Relaxed structures: Ga2AlAs3

In Ga2AlAs3, every As atom was replaced by N, P or Sb. Each began in the structure of Ga2AlAs3, and the atoms and the lattice relaxed within its symmetry.

Ga2AlP3 (Imm2), held on the lattice of Ga2AlAs3, relaxed in PBE (VASP):
{"group": "Imm2", "cell": {"a": 4.067, "b": 12.187, "c": 5.737}, "sites": [["Al", "2b", 0, 0.5, 0.9995], ["Ga", "4d", 0, 0.1666, 0.0001], ["P", "2a", 0, 0, 0.2525], ["P", "4d", 0, 0.334, 0.2489]]}
